Relaxed structures from a DFT study of B on Se's site in GeSe (Pnma)

They can include metastable forms and reference structures, such as a clean host or a free molecule. Learned potentials proposed many of the starting structures, and made any amorphous part.

A periodic cell (BGe24Se23, charge -3), relaxed in r2SCAN+rVV10:
48
Lattice="0 -3.7969 -9.0978 0 -11.3908 0 -10.9665 0 -4.5489" pbc="T T T"
Ge -9.779 -14.257 -13.005
Se -9.279 -8.525 -11.463
Se -9.328 -12.303 -11.419
Se -9.248 -4.765 -11.418
Ge -6.801 -8.498 -10.796
Ge -6.797 -12.574 -10.741
Ge -6.699 -4.456 -10.718
Ge -1.308 -8.543 -9.552
Ge -1.418 -12.369 -9.488
Ge -1.446 -4.749 -9.472
B -7.053 -2.829 -9.409
Se -7.12 -10.425 -9.162
Se -3.92 -12.306 -9.099
Se -7.129 -6.614 -9.145
Se -3.933 -4.84 -9.062
Se -3.801 -8.57 -8.989
Ge -9.044 -2.815 -8.847
Ge -9.576 -6.634 -8.569
Ge -9.538 -10.443 -8.548
Ge -5.5 -2.853 -8.007
Ge -4.172 -10.524 -7.356
Ge -4.182 -6.653 -7.341
Se -9.209 -12.387 -6.969
Se -9.305 -4.671 -6.994
Se -1.669 -10.482 -6.762
Se -9.303 -8.531 -6.834
Se -1.676 -6.653 -6.733
Se -1.707 -2.869 -6.746
Ge -6.9 -4.693 -6.359
Ge -6.812 -12.276 -6.253
Ge -6.829 -8.531 -6.247
Ge -1.126 -12.449 -5.141
Ge -1.307 -8.567 -5.092
Ge -1.239 -4.669 -5.101
Se -7.124 -6.601 -4.602
Se -7.135 -2.831 -4.641
Se -3.667 -12.401 -4.457
Se -7.225 -10.384 -4.545
Se -3.746 -8.588 -4.419
Se -3.722 -4.787 -4.446
Ge -9.573 -6.652 -4.046
Ge -9.591 -2.811 -4.03
Ge -4.107 -10.56 -2.799
Ge -4.103 -2.882 -2.765
Ge -4.084 -6.69 -2.718
Se -1.651 -10.473 -2.087
Se -1.577 -6.667 -2.13
Se -1.604 -2.86 -2.133

A periodic cell (BGe24Se23, charge -1), relaxed in r2SCAN+rVV10:
48
Lattice="0 -3.7969 -9.0978 0 -11.3908 0 -10.9665 0 -4.5489" pbc="T T T"
Ge -9.456 -6.537 -12.966
Se -9.341 -12.274 -11.721
Se -9.223 -8.547 -11.478
Se -8.918 -4.418 -11.299
Ge -6.978 -12.701 -10.901
Ge -6.764 -8.631 -10.761
Ge -6.255 -4.562 -10.404
B -7.689 -3.12 -9.866
Ge -1.385 -8.505 -9.59
Ge -1.446 -4.727 -9.583
Ge -1.471 -12.333 -9.549
Se -7.2 -10.597 -9.184
Se -7.102 -6.703 -9.101
Se -3.897 -12.375 -8.916
Se -3.804 -8.557 -8.92
Se -3.87 -4.75 -8.805
Ge -9.486 -2.908 -8.779
Ge -9.617 -10.52 -8.584
Ge -9.593 -6.638 -8.616
Ge -4.128 -10.461 -7.239
Ge -4.041 -6.721 -7.128
Ge -4.087 -2.834 -7.118
Se -9.375 -4.701 -6.953
Se -9.301 -12.44 -6.946
Se -9.374 -8.543 -6.917
Se -1.631 -10.459 -6.711
Se -1.522 -6.657 -6.744
Se -1.577 -2.828 -6.686
Ge -6.857 -8.49 -6.479
Ge -6.861 -12.306 -6.379
Ge -6.923 -4.646 -6.433
Ge -1.288 -12.335 -4.968
Ge -1.289 -8.542 -5.043
Ge -1.196 -4.71 -4.999
Se -7.081 -6.582 -4.755
Se -7.107 -10.377 -4.724
Se -7.102 -2.809 -4.629
Se -3.834 -12.363 -4.51
Se -3.792 -8.561 -4.515
Se -3.721 -4.763 -4.507
Ge -9.55 -6.561 -4.241
Ge -9.563 -10.475 -4.128
Ge -4.307 -10.481 -2.866
Ge -4.217 -6.66 -2.861
Ge -4.365 -2.861 -2.84
Se -1.839 -10.441 -2.135
Se -1.755 -6.645 -2.141
Se -1.857 -2.807 -2.127

A periodic cell (BGe24Se23, charge +1), relaxed in r2SCAN+rVV10:
48
Lattice="0 -3.7969 -9.0978 0 -11.3908 0 -10.9665 0 -4.5489" pbc="T T T"
Ge -9.507 -10.562 -12.939
Se -9.382 -8.508 -11.472
Se -9.531 -4.728 -11.518
Se -9.241 -12.567 -11.185
Ge -6.832 -8.149 -10.946
Ge -7.251 -4.109 -10.57
Ge -6.16 -12.269 -10.48
B -7.874 -13.399 -9.709
Ge -1.429 -12.389 -9.627
Ge -1.428 -4.79 -9.593
Se -6.885 -10.102 -9.283
Se -7.262 -6.365 -9.158
Se -3.761 -8.622 -9.037
Se -3.895 -4.812 -8.987
Se -3.971 -12.47 -8.926
Ge -9.314 -10.419 -8.835
Ge -9.893 -3.167 -8.726
Ge -9.663 -6.736 -8.519
Se -8.476 -12.71 -7.808
Ge -4.194 -10.458 -7.34
Ge -4.184 -6.767 -7.339
Ge -4.196 -3.036 -7.19
Se -9.248 -8.677 -6.923
Se -1.73 -10.524 -6.751
Se -9.415 -4.814 -6.838
Se -1.706 -2.909 -6.758
Se -1.704 -6.719 -6.736
Ge -6.795 -8.512 -6.262
Ge -6.92 -4.668 -6.242
Ge -6.133 -12.292 -5.942
Ge -1.386 -12.404 -5.096
Ge -1.349 -8.607 -5.055
Ge -1.395 -4.807 -5.073
Se -3.88 -4.769 -4.571
Se -7.097 -10.396 -4.545
Se -3.836 -8.609 -4.49
Se -7.097 -6.608 -4.543
Se -7.151 -2.804 -4.514
Se -3.907 -12.385 -4.374
Ge -9.656 -2.826 -4.132
Ge -9.623 -10.426 -4.028
Ge -4.251 -6.71 -2.859
Ge -4.19 -3.001 -2.766
Ge -4.227 -10.404 -2.742
Se -1.729 -10.495 -2.182
Se -1.732 -6.732 -2.204
Se -1.684 -2.901 -2.197
Ge -1.279 -4.836 -0.547

A periodic cell (BGe24Se23, charge +3), relaxed in r2SCAN+rVV10:
48
Lattice="0 -3.7969 -9.0978 0 -11.3908 0 -10.9665 0 -4.5489" pbc="T T T"
Se -9.434 -8.413 -11.555
Se -9.664 -4.725 -11.603
Se -9.124 -12.609 -11.148
Ge -6.086 -11.707 -10.96
Ge -6.89 -7.964 -11.038
Ge -7.583 -4.088 -10.448
B -8.591 -13.746 -9.606
Ge -1.393 -12.5 -9.565
Ge -1.374 -4.774 -9.554
Ge -1.277 -8.616 -9.537
Se -6.837 -9.95 -9.369
Se -7.311 -6.246 -9.174
Se -3.962 -12.435 -9.074
Se -3.754 -8.613 -9.076
Se -3.868 -4.837 -9.094
Ge -9.231 -10.509 -8.853
Ge -9.681 -6.815 -8.457
Ge -10.254 -3.287 -8.394
Se -8.331 -12.781 -7.86
Ge -4.18 -10.491 -7.414
Ge -4.217 -6.74 -7.39
Ge -4.326 -2.987 -7.43
Se -9.143 -8.755 -6.938
Se -1.731 -10.578 -6.754
Se -1.74 -6.729 -6.76
Se -1.871 -2.924 -6.754
Se -9.379 -4.957 -6.672
Ge -6.7 -8.528 -6.177
Ge -6.794 -4.657 -6.128
Ge -6.006 -12.248 -5.879
Ge -1.416 -12.442 -5.095
Ge -1.269 -8.639 -5.109
Ge -1.436 -4.828 -5.136
Se -6.989 -10.386 -4.466
Se -3.73 -8.662 -4.472
Se -7.13 -2.755 -4.507
Se -7.103 -6.655 -4.396
Se -3.882 -4.841 -4.412
Se -3.868 -12.456 -4.295
Ge -9.648 -2.765 -4.237
Ge -9.562 -10.363 -4.05
Ge -9.618 -6.452 -4.123
Ge -3.938 -6.784 -2.879
Ge -4.108 -10.475 -2.654
Ge -4.178 -3.027 -2.619
Se -1.606 -10.544 -2.213
Se -1.6 -6.759 -2.101
Se -1.64 -2.932 -2.132

A periodic cell (BGe24Se23, charge -2, atomic moments summing to 0.6 μB), relaxed in r2SCAN+rVV10:
48
Lattice="0 -3.7969 -9.0978 0 -11.3908 0 -10.9665 0 -4.5489" pbc="T T T"
Ge -9.757 -14.249 -13.012
Se -9.297 -8.52 -11.479
Se -9.317 -12.307 -11.415
Se -9.249 -4.762 -11.41
Ge -6.803 -8.5 -10.887
Ge -6.829 -12.53 -10.72
Ge -6.76 -4.502 -10.665
Ge -1.326 -8.545 -9.559
Ge -1.426 -12.388 -9.505
Ge -1.462 -4.725 -9.483
B -7.026 -2.817 -9.414
Se -7.111 -10.424 -9.225
Se -7.113 -6.624 -9.191
Se -3.941 -12.318 -9.087
Se -3.962 -4.818 -9.061
Se -3.799 -8.568 -8.981
Ge -9.081 -2.835 -8.862
Ge -9.535 -10.452 -8.565
Ge -9.562 -6.639 -8.571
Ge -5.435 -2.854 -8.036
Ge -4.176 -10.519 -7.338
Ge -4.168 -6.652 -7.32
Se -9.144 -12.4 -7.005
Se -9.228 -4.674 -7.007
Se -9.249 -8.538 -6.854
Se -1.673 -10.488 -6.757
Se -1.66 -6.643 -6.753
Se -1.698 -2.86 -6.756
Ge -6.811 -4.71 -6.309
Ge -6.74 -12.285 -6.233
Ge -6.787 -8.538 -6.208
Ge -1.21 -12.438 -5.117
Ge -1.306 -8.56 -5.1
Ge -1.232 -4.663 -5.12
Se -7.134 -6.613 -4.568
Se -7.128 -2.833 -4.624
Se -3.716 -12.401 -4.474
Se -7.211 -10.402 -4.535
Se -3.715 -4.786 -4.472
Se -3.748 -8.582 -4.45
Ge -9.594 -6.659 -4.049
Ge -9.598 -2.812 -4.05
Ge -4.128 -10.537 -2.814
Ge -4.088 -6.678 -2.759
Ge -4.12 -2.904 -2.793
Se -1.663 -10.471 -2.119
Se -1.597 -6.677 -2.127
Se -1.64 -2.85 -2.127

A periodic cell (BGe24Se23, atomic moments summing to 0.6 μB), relaxed in r2SCAN+rVV10:
48
Lattice="0 -3.7969 -9.0978 0 -11.3908 0 -10.9665 0 -4.5489" pbc="T T T"
Ge -9.443 -6.52 -12.993
Se -9.443 -12.271 -11.714
Se -9.258 -8.528 -11.484
Se -9.07 -4.389 -11.318
Ge -7.121 -12.729 -10.929
Ge -6.79 -8.651 -10.841
Ge -6.27 -4.65 -10.349
B -7.792 -3.21 -9.992
Ge -1.437 -12.322 -9.567
Ge -1.367 -8.505 -9.59
Ge -1.459 -4.717 -9.594
Se -7.214 -10.646 -9.273
Se -7.1 -6.728 -9.127
Se -3.881 -12.354 -8.969
Se -3.802 -8.547 -8.954
Se -3.931 -4.743 -8.863
Ge -9.424 -2.939 -8.661
Ge -9.62 -10.522 -8.609
Ge -9.588 -6.647 -8.597
Ge -4.143 -10.452 -7.283
Ge -4.095 -6.724 -7.175
Ge -4.152 -2.798 -7.196
Se -9.242 -12.446 -6.967
Se -9.312 -8.564 -6.935
Se -9.318 -4.733 -6.892
Se -1.649 -10.436 -6.723
Se -1.581 -6.631 -6.743
Se -1.658 -2.824 -6.734
Ge -6.809 -8.509 -6.385
Ge -6.786 -12.303 -6.322
Ge -6.844 -4.683 -6.327
Ge -1.245 -4.705 -5.052
Ge -1.305 -12.327 -5.024
Ge -1.312 -8.531 -5.045
Se -7.143 -10.391 -4.673
Se -7.087 -6.618 -4.658
Se -7.067 -2.804 -4.582
Se -3.81 -12.351 -4.493
Se -3.799 -8.559 -4.492
Se -3.741 -4.766 -4.507
Ge -9.639 -10.445 -4.164
Ge -9.583 -6.539 -4.239
Ge -4.247 -10.472 -2.831
Ge -4.174 -6.652 -2.831
Ge -4.251 -2.865 -2.827
Se -1.772 -10.431 -2.154
Se -1.711 -6.631 -2.159
Se -1.763 -2.804 -2.149

A periodic cell (BGe24Se23, charge +2, atomic moments summing to 0.7 μB), relaxed in r2SCAN+rVV10:
48
Lattice="0 -3.7969 -9.0978 0 -11.3908 0 -10.9665 0 -4.5489" pbc="T T T"
Ge -9.501 -10.544 -12.962
Se -9.557 -4.701 -11.557
Se -9.392 -8.513 -11.459
Se -9.254 -12.566 -11.223
Ge -6.847 -8.089 -11.002
Ge -7.338 -4.065 -10.589
Ge -6.088 -12.157 -10.468
B -7.877 -13.383 -9.831
Ge -1.464 -12.432 -9.615
Ge -1.287 -8.649 -9.62
Ge -1.451 -4.788 -9.561
Se -6.859 -10.038 -9.288
Se -7.26 -6.276 -9.206
Se -3.759 -8.626 -9.023
Se -3.915 -4.821 -8.979
Se -4.001 -12.465 -8.902
Ge -9.287 -10.415 -8.868
Ge -9.903 -3.17 -8.692
Ge -9.67 -6.707 -8.54
Se -8.353 -12.743 -7.909
Ge -4.194 -10.445 -7.311
Ge -4.189 -6.774 -7.323
Ge -4.248 -3.061 -7.191
Se -9.248 -8.661 -6.97
Se -9.436 -4.824 -6.82
Se -1.727 -10.549 -6.738
Se -1.701 -6.722 -6.734
Se -1.766 -2.904 -6.73
Ge -6.796 -8.492 -6.281
Ge -6.939 -4.654 -6.239
Ge -6.094 -12.284 -5.913
Ge -1.398 -12.411 -5.066
Ge -1.301 -8.622 -5.067
Ge -1.384 -4.825 -5.067
Se -7.087 -10.372 -4.562
Se -3.8 -8.642 -4.531
Se -7.092 -6.602 -4.545
Se -3.876 -4.799 -4.508
Se -7.184 -2.795 -4.515
Se -3.923 -12.409 -4.327
Ge -9.615 -10.409 -4.084
Ge -9.682 -2.836 -4.133
Ge -4.226 -6.781 -2.906
Ge -4.265 -10.405 -2.75
Ge -4.186 -3.023 -2.693
Se -1.787 -10.518 -2.175
Se -1.778 -6.759 -2.171
Se -1.679 -2.91 -2.16

A periodic cell (BGe24Se23, charge -1), relaxed in r2SCAN+rVV10:
48
Lattice="0 -3.7969 -9.0978 0 -11.3908 0 -10.9665 0 -4.5489" pbc="T T T"
Ge -9.575 -14.207 -13.007
Se -9.116 -8.493 -11.492
Se -9.08 -4.747 -11.441
Se -9.105 -12.344 -11.339
Ge -6.701 -8.478 -10.724
Ge -6.7 -4.496 -10.517
Ge -6.678 -12.538 -10.417
Ge -1.394 -12.361 -9.627
Ge -1.368 -8.684 -9.644
Ge -1.347 -4.814 -9.618
B -7.3 -2.877 -9.194
Se -7.123 -10.375 -9.054
Se -7.125 -6.606 -9.033
Se -3.842 -12.473 -8.905
Se -3.794 -8.639 -8.911
Se -3.778 -4.857 -8.913
Ge -9.621 -10.318 -8.628
Ge -9.627 -6.621 -8.645
Ge -9.304 -2.723 -8.596
Ge -4.133 -10.55 -7.24
Ge -4.075 -6.771 -7.212
Ge -6.967 -3.931 -7.233
Ge -4.038 -2.99 -7.199
Se -9.419 -12.234 -6.954
Se -9.336 -4.666 -7.008
Se -9.354 -8.454 -6.877
Se -1.643 -10.516 -6.659
Se -1.589 -6.733 -6.656
Se -1.568 -2.924 -6.641
Ge -6.934 -12.098 -6.395
Ge -6.836 -8.386 -6.32
Ge -1.337 -12.391 -4.955
Ge -1.387 -8.606 -4.948
Ge -1.338 -4.84 -4.938
Se -7.121 -2.749 -4.941
Se -7.001 -6.489 -4.722
Se -7.165 -10.323 -4.643
Se -3.832 -12.44 -4.469
Se -3.908 -8.68 -4.516
Se -3.839 -4.837 -4.534
Ge -9.494 -2.81 -4.062
Ge -9.352 -6.699 -3.987
Ge -4.67 -6.802 -2.971
Ge -4.276 -10.563 -2.793
Ge -4.21 -2.988 -2.834
Se -1.774 -10.507 -2.152
Se -1.929 -6.741 -2.17
Se -1.746 -2.939 -2.17

A periodic cell (BGe24Se23, charge +3), relaxed in HSE06:
48
Lattice="0 -3.7969 -9.0978 0 -11.3908 0 -10.9665 0 -4.5489" pbc="T T T"
Se -9.682 -4.708 -11.602
Se -9.429 -8.41 -11.536
Se -9.09 -12.613 -11.143
Ge -6.085 -11.713 -10.951
Ge -6.905 -7.989 -11.02
Ge -7.617 -4.09 -10.437
B -8.586 -13.729 -9.594
Ge -1.404 -12.489 -9.574
Ge -1.372 -4.764 -9.556
Ge -1.283 -8.61 -9.546
Se -6.83 -9.958 -9.352
Se -7.335 -6.252 -9.167
Se -3.955 -12.428 -9.089
Se -3.75 -8.619 -9.086
Se -3.851 -4.834 -9.107
Ge -9.222 -10.506 -8.869
Ge -9.686 -6.821 -8.435
Ge -10.236 -3.303 -8.382
Se -8.341 -12.761 -7.861
Ge -4.168 -10.483 -7.423
Ge -4.195 -6.739 -7.407
Ge -4.295 -2.983 -7.447
Se -9.127 -8.77 -6.929
Se -1.727 -10.574 -6.772
Se -1.732 -6.73 -6.777
Se -1.872 -2.921 -6.762
Se -9.384 -4.96 -6.65
Ge -6.704 -8.541 -6.15
Ge -6.79 -4.677 -6.103
Ge -6.038 -12.259 -5.866
Ge -1.426 -12.436 -5.105
Ge -1.27 -8.645 -5.117
Ge -1.433 -4.837 -5.15
Se -3.717 -8.655 -4.479
Se -7.126 -2.767 -4.492
Se -6.992 -10.404 -4.44
Se -7.132 -6.656 -4.385
Se -3.869 -4.847 -4.418
Se -3.872 -12.456 -4.319
Ge -9.641 -2.778 -4.227
Ge -9.641 -6.433 -4.131
Ge -9.558 -10.347 -4.045
Ge -3.937 -6.784 -2.888
Ge -4.117 -10.47 -2.667
Ge -4.154 -3.017 -2.639
Se -1.631 -10.53 -2.211
Se -1.611 -6.75 -2.115
Se -1.63 -2.926 -2.136

A periodic cell (BGe24Se23, charge +2, net moment 1 μB), relaxed in HSE06:
48
Lattice="0 -3.7969 -9.0978 0 -11.3908 0 -10.9665 0 -4.5489" pbc="T T T"
Ge -9.504 -10.544 -12.951
Se -9.564 -4.689 -11.549
Se -9.386 -8.515 -11.435
Se -9.252 -12.574 -11.209
Ge -6.86 -8.096 -10.979
Ge -7.342 -4.06 -10.599
Ge -6.113 -12.151 -10.459
B -7.899 -13.392 -9.824
Ge -1.473 -12.424 -9.626
Ge -1.288 -8.641 -9.628
Ge -1.452 -4.783 -9.568
Se -6.846 -10.039 -9.268
Se -7.29 -6.274 -9.204
Se -3.751 -8.621 -9.033
Se -3.899 -4.827 -8.993
Se -4 -12.46 -8.913
Ge -9.271 -10.413 -8.883
Ge -9.904 -3.169 -8.695
Ge -9.677 -6.71 -8.524
Se -8.357 -12.732 -7.924
Ge -4.19 -10.435 -7.323
Ge -4.17 -6.765 -7.334
Ge -4.217 -3.052 -7.217
Se -9.217 -8.673 -6.964
Se -9.436 -4.815 -6.815
Se -1.739 -10.548 -6.749
Se -1.695 -6.72 -6.748
Se -1.763 -2.902 -6.732
Ge -6.783 -8.517 -6.258
Ge -6.934 -4.673 -6.23
Ge -6.117 -12.292 -5.885
Ge -1.404 -12.407 -5.074
Ge -1.312 -8.618 -5.076
Ge -1.394 -4.834 -5.078
Se -7.097 -10.379 -4.522
Se -3.801 -8.638 -4.54
Se -7.104 -6.612 -4.536
Se -3.871 -4.807 -4.513
Se -7.177 -2.815 -4.504
Se -3.914 -12.41 -4.341
Ge -9.627 -10.394 -4.074
Ge -9.67 -2.848 -4.114
Ge -4.219 -6.781 -2.917
Ge -4.264 -10.41 -2.764
Ge -4.161 -3.018 -2.704
Se -1.808 -10.508 -2.176
Se -1.788 -6.748 -2.176
Se -1.666 -2.906 -2.174

A periodic cell (BGe24Se23, charge +1), relaxed in HSE06:
48
Lattice="0 -3.7969 -9.0978 0 -11.3908 0 -10.9665 0 -4.5489" pbc="T T T"
Ge -9.499 -10.571 -12.922
Se -9.535 -4.727 -11.51
Se -9.373 -8.521 -11.441
Se -9.237 -12.577 -11.162
Ge -6.843 -8.163 -10.928
Ge -7.277 -4.096 -10.554
Ge -6.204 -12.271 -10.494
B -7.885 -13.392 -9.684
Ge -1.447 -12.382 -9.638
Ge -1.437 -4.785 -9.596
Se -6.883 -10.113 -9.266
Se -7.289 -6.361 -9.157
Se -3.753 -8.621 -9.048
Se -3.883 -4.81 -8.991
Se -3.975 -12.467 -8.946
Ge -9.309 -10.414 -8.847
Ge -9.888 -3.16 -8.73
Ge -9.673 -6.739 -8.501
Se -8.492 -12.691 -7.814
Ge -4.187 -10.456 -7.353
Ge -4.164 -6.761 -7.351
Ge -4.154 -3.015 -7.214
Se -9.229 -8.688 -6.915
Se -1.734 -10.519 -6.759
Se -9.411 -4.803 -6.838
Se -1.687 -2.9 -6.763
Se -1.701 -6.722 -6.739
Ge -6.785 -8.534 -6.249
Ge -6.912 -4.686 -6.239
Ge -6.163 -12.304 -5.921
Ge -1.379 -12.395 -5.098
Ge -1.362 -8.608 -5.051
Ge -1.394 -4.813 -5.087
Se -3.865 -4.767 -4.595
Se -7.103 -10.402 -4.514
Se -3.84 -8.605 -4.49
Se -7.102 -6.614 -4.54
Se -7.15 -2.826 -4.506
Se -3.887 -12.389 -4.403
Ge -9.644 -2.852 -4.11
Ge -9.628 -10.414 -4.009
Ge -4.245 -6.688 -2.878
Ge -4.229 -10.417 -2.753
Ge -4.167 -2.996 -2.788
Se -1.751 -10.488 -2.181
Se -1.74 -6.722 -2.211
Se -1.674 -2.895 -2.212
Ge -1.281 -4.83 -0.559

A periodic cell (BGe24Se23, net moment 1 μB), relaxed in HSE06:
48
Lattice="0 -3.7969 -9.0978 0 -11.3908 0 -10.9665 0 -4.5489" pbc="T T T"
Ge -9.417 -6.506 -12.978
Se -9.456 -12.265 -11.705
Se -9.243 -8.521 -11.486
Se -9.064 -4.367 -11.311
Ge -7.13 -12.712 -10.939
Ge -6.795 -8.651 -10.817
Ge -6.316 -4.672 -10.375
B -7.786 -3.19 -9.997
Ge -1.417 -12.328 -9.574
Ge -1.367 -8.517 -9.602
Ge -1.466 -4.729 -9.604
Se -7.219 -10.649 -9.26
Se -7.097 -6.737 -9.107
Se -3.859 -12.357 -8.966
Se -3.802 -8.553 -8.962
Se -3.941 -4.738 -8.865
Ge -9.614 -10.507 -8.593
Ge -9.581 -6.646 -8.591
Ge -9.371 -2.933 -8.631
Ge -4.141 -10.457 -7.297
Ge -4.105 -6.728 -7.199
Ge -4.13 -2.801 -7.199
Se -9.227 -12.437 -6.956
Se -9.311 -8.554 -6.926
Se -9.31 -4.738 -6.884
Se -1.669 -10.441 -6.726
Se -1.607 -6.63 -6.739
Se -1.657 -2.835 -6.738
Ge -6.82 -8.5 -6.377
Ge -6.783 -12.273 -6.297
Ge -6.844 -4.699 -6.315
Ge -1.327 -8.536 -5.061
Ge -1.259 -4.707 -5.055
Ge -1.32 -12.339 -5.039
Se -7.151 -10.367 -4.653
Se -7.089 -6.614 -4.649
Se -7.052 -2.804 -4.595
Se -3.818 -12.362 -4.501
Se -3.802 -8.566 -4.506
Se -3.745 -4.763 -4.517
Ge -9.581 -6.539 -4.236
Ge -9.642 -10.432 -4.15
Ge -4.232 -10.471 -2.848
Ge -4.169 -6.659 -2.843
Ge -4.237 -2.88 -2.838
Se -1.781 -10.441 -2.154
Se -1.718 -6.64 -2.166
Se -1.783 -2.82 -2.156

A periodic cell (BGe24Se23, charge -1), relaxed in HSE06:
48
Lattice="0 -3.7969 -9.0978 0 -11.3908 0 -10.9665 0 -4.5489" pbc="T T T"
Ge -9.439 -6.522 -12.956
Se -9.351 -12.262 -11.695
Se -9.21 -8.541 -11.479
Se -8.92 -4.403 -11.299
Ge -6.995 -12.686 -10.898
Ge -6.775 -8.625 -10.734
Ge -6.297 -4.589 -10.427
B -7.681 -3.113 -9.868
Ge -1.452 -12.339 -9.561
Ge -1.387 -8.513 -9.605
Ge -1.453 -4.739 -9.598
Se -7.19 -10.596 -9.165
Se -7.099 -6.702 -9.076
Se -3.874 -12.383 -8.911
Se -3.806 -8.563 -8.927
Se -3.877 -4.746 -8.807
Ge -9.46 -2.904 -8.771
Ge -9.603 -10.509 -8.569
Ge -9.58 -6.639 -8.608
Ge -4.133 -10.466 -7.254
Ge -4.048 -6.727 -7.152
Ge -4.069 -2.837 -7.123
Se -9.365 -4.703 -6.951
Se -9.292 -12.436 -6.938
Se -9.362 -8.54 -6.913
Se -1.658 -10.46 -6.717
Se -1.546 -6.653 -6.731
Se -1.582 -2.84 -6.683
Ge -6.86 -8.486 -6.466
Ge -6.864 -12.277 -6.351
Ge -6.924 -4.66 -6.423
Ge -1.303 -8.553 -5.056
Ge -1.297 -12.341 -4.981
Ge -1.219 -4.714 -4.997
Se -7.106 -10.352 -4.696
Se -7.083 -6.582 -4.749
Se -7.092 -2.807 -4.64
Se -3.834 -12.373 -4.518
Se -3.796 -8.566 -4.527
Se -3.732 -4.76 -4.521
Ge -9.549 -6.562 -4.237
Ge -9.56 -10.451 -4.111
Ge -4.288 -10.482 -2.885
Ge -4.214 -6.663 -2.874
Ge -4.338 -2.873 -2.861
Se -1.844 -10.448 -2.141
Se -1.767 -6.655 -2.149
Se -1.865 -2.817 -2.142

A periodic cell (BGe24Se23, charge -2, net moment 1 μB), relaxed in HSE06:
48
Lattice="0 -3.7969 -9.0978 0 -11.3908 0 -10.9665 0 -4.5489" pbc="T T T"
Ge -9.733 -14.242 -13.002
Se -9.29 -8.527 -11.48
Se -9.298 -12.308 -11.404
Se -9.239 -4.762 -11.414
Ge -6.812 -8.499 -10.87
Ge -6.817 -12.525 -10.71
Ge -6.762 -4.514 -10.672
Ge -1.33 -8.551 -9.573
Ge -1.432 -12.395 -9.492
Ge -1.493 -4.721 -9.487
B -7.004 -2.826 -9.422
Se -7.114 -10.424 -9.21
Se -7.118 -6.613 -9.178
Se -3.949 -12.304 -9.109
Se -3.998 -4.821 -9.074
Se -3.794 -8.574 -8.994
Ge -9.052 -2.837 -8.862
Ge -9.538 -10.453 -8.558
Ge -9.567 -6.63 -8.569
Ge -5.421 -2.84 -8.04
Ge -4.161 -10.516 -7.352
Ge -4.155 -6.659 -7.34
Se -9.122 -12.405 -7.01
Se -9.217 -4.659 -7.016
Se -9.233 -8.53 -6.866
Se -1.677 -10.489 -6.76
Se -1.666 -6.628 -6.771
Se -1.71 -2.868 -6.749
Ge -6.824 -4.715 -6.29
Ge -6.744 -12.274 -6.219
Ge -6.795 -8.532 -6.191
Ge -1.214 -12.443 -5.126
Ge -1.326 -8.553 -5.122
Ge -1.229 -4.666 -5.119
Se -7.129 -6.611 -4.554
Se -7.123 -2.827 -4.622
Se -3.713 -12.4 -4.473
Se -7.203 -10.404 -4.523
Se -3.723 -4.793 -4.486
Se -3.757 -8.594 -4.448
Ge -9.588 -6.669 -4.041
Ge -9.59 -2.812 -4.044
Ge -4.139 -10.543 -2.818
Ge -4.075 -6.68 -2.768
Ge -4.116 -2.908 -2.803
Se -1.698 -10.464 -2.105
Se -1.598 -6.702 -2.113
Se -1.664 -2.842 -2.117

A periodic cell (BGe24Se23, charge -3), relaxed in HSE06:
48
Lattice="0 -3.7969 -9.0978 0 -11.3908 0 -10.9665 0 -4.5489" pbc="T T T"
Ge -9.759 -14.245 -12.995
Se -9.27 -8.53 -11.464
Se -9.312 -12.304 -11.409
Se -9.239 -4.757 -11.419
Ge -6.811 -8.496 -10.772
Ge -6.792 -12.57 -10.729
Ge -6.7 -4.464 -10.719
Ge -1.314 -8.548 -9.573
Ge -1.427 -12.38 -9.489
Ge -1.476 -4.745 -9.483
B -7.035 -2.836 -9.411
Se -3.923 -12.282 -9.126
Se -7.12 -10.425 -9.145
Se -7.127 -6.605 -9.125
Se -3.96 -4.855 -9.08
Se -3.793 -8.576 -9.006
Ge -9.016 -2.818 -8.839
Ge -9.575 -6.625 -8.569
Ge -9.539 -10.442 -8.543
Ge -5.491 -2.841 -8.009
Ge -4.157 -10.518 -7.369
Ge -4.164 -6.665 -7.355
Se -9.2 -12.39 -6.97
Se -9.302 -4.658 -6.996
Se -1.671 -10.488 -6.763
Se -9.286 -8.52 -6.845
Se -1.674 -6.633 -6.752
Se -1.708 -2.873 -6.74
Ge -6.912 -4.705 -6.344
Ge -6.821 -12.263 -6.246
Ge -6.837 -8.528 -6.229
Ge -1.14 -12.453 -5.146
Ge -1.329 -8.558 -5.114
Ge -1.234 -4.667 -5.097
Se -7.135 -2.833 -4.652
Se -7.124 -6.6 -4.589
Se -7.227 -10.391 -4.537
Se -3.721 -4.791 -4.454
Se -3.662 -12.4 -4.445
Se -3.756 -8.601 -4.415
Ge -9.571 -6.665 -4.036
Ge -9.581 -2.806 -4.021
Ge -4.119 -10.563 -2.798
Ge -4.105 -2.89 -2.772
Ge -4.064 -6.689 -2.728
Se -1.677 -10.47 -2.089
Se -1.57 -6.691 -2.119
Se -1.635 -2.855 -2.131
